Crystal record: TaTiHf4Nb2Si8 (Cmmm)

TaTiHf4Nb2Si8 was modelled from TiHf2NbSi4 (Pmm2; itself made from TiSi by substitution) by replacing 50% of the Ti by Ta in an ordered pattern.

Method
Structure relaxed by r2SCAN in the program VASP. Also run on that structure: TPSS (Quantum ESPRESSO). Relaxed separately: PBEsol (VASP) and the machine-learned potential PET-OMAD-S.

Computing times, on virtual CPUs of a shared server
Method | k-points | One run
r2SCAN (VASP) | 5×5×4 | not given
r2SCAN (GPAW) | 5×5×4 | 6.1 min on 8 CPUs
PBEsol (VASP) | 5×5×4 | not given
TPSS (Quantum ESPRESSO) | 5×5×4 | not given
PET-OMAD-S | n/a | under 1 s on 1 CPU
One run is the wall time to compute the 16-atom cell from scratch, at fixed geometry with those k-points, plus any analysis of its bands, orbitals and charges, which differs between methods.

A machine-learned potential finds that this structure, once disturbed, distorts and gains at least 308 meV per atom. The density of states is a broadened average over interpolated bands, and can be 20% or more from the value at the Fermi level itself. The k-mesh alone can make changes of about 3% in the density of states, so its trend here is hardly resolved.

Properties
Method | Formation energy (eV/atom) | Volume per atom (Å³) | Bulk modulus (GPa) | Density of states within 0.4 eV of E_F (states/eV per atom)
r2SCAN | −0.387 | 16.34 | n/a | 0.47
PBEsol | −0.476 | 16.02 | n/a | 0.50
PET-OMAD-S | −0.469 | 16.20 | 145 | n/a
TPSS | n/a | n/a | n/a | 0.51

It has no band gap in r2SCAN.

Stability
At 0 K, local-orbital PBE in the program CP2K finds it unstable, with imaginary vibration at the zone centre (down to 51i cm⁻¹).

Structure
{"space_group": "Cmmm (No. 65)", "abc_angstrom": [7.428, 9.318, 7.556], "angles": [90, 90, 90], "sites": [["Si", "8o", 0.252, 0, 0.2597], ["Si", "8n", 0, 0.2578, 0.2566], ["Ta", "2d", 0, 0, 0.5], ["Ti", "2c", 0, 0.5, 0.5], ["Nb", "4f", 0.25, 0.25, 0.5], ["Hf", "2a", 0, 0, 0], ["Hf", "2b", 0, 0.5, 0], ["Hf", "4e", 0.25, 0.25, 0]]}